Relaxed structures: NbAs

In NbAs, one Nb atom in 18 was replaced by Ta or W. All runs used one cell of 36 atoms, in which the atoms and the lattice relaxed.

Ta substituting for Nb in NbAs (I41md), 1 in 18, relaxed in PBEsol (VASP):
{"group": "Imm2", "cell": {"a": 10.318, "b": 10.322, "c": 11.594}, "sites": [["As", "2a", 0, 0, 0.749], ["As", "2b", 0, 0.5, 0.9986], ["As", "4c", 0.1668, 0, 0.4989], ["As", "4c", 0.1668, 0.5, 0.2488], ["As", "4d", 0, 0.1667, 0.9989], ["As", "4d", 0, 0.3335, 0.7486], ["As", "8e", 0.1665, 0.3332, 0.4987], ["As", "8e", 0.1667, 0.1669, 0.2487], ["Nb", "2b", 0, 0.5, 0.4172], ["Nb", "4c", 0.1669, 0, 0.9174], ["Nb", "4c", 0.1671, 0.5, 0.6669], ["Nb", "4d", 0, 0.1663, 0.4171], ["Nb", "4d", 0, 0.3336, 0.1672], ["Nb", "8e", 0.1666, 0.1667, 0.6673], ["Nb", "8e", 0.1667, 0.3333, 0.9171], ["Ta", "2a", 0, 0, 0.1674]]}
